Relaxed structures: CO2

In CO2, every C atom was replaced by Ti, Ge or Sn. Each began in the structure of CO2, and the atoms and the lattice relaxed within its symmetry.

SnO2 (C2), relaxed in PBEsol (GPAW):
{"group": "C2", "cell": {"a": 8.683, "b": 14.101, "c": 5.732, "beta": 113.75}, "sites": [["O", "2a", 0, 0.687, 0], ["O", "2b", 0, 0.5774, 0.5], ["O", "4c", 0.0985, 0.3319, 0.8134], ["O", "4c", 0.1751, 0.1839, 0.4604], ["O", "4c", 0.1856, 0.4916, 0.2078], ["Sn", "2a", 0, 0.4085, 0], ["Sn", "2b", 0, 0.2597, 0.5], ["Sn", "4c", 0.1302, 0.6152, 0.3102]]}
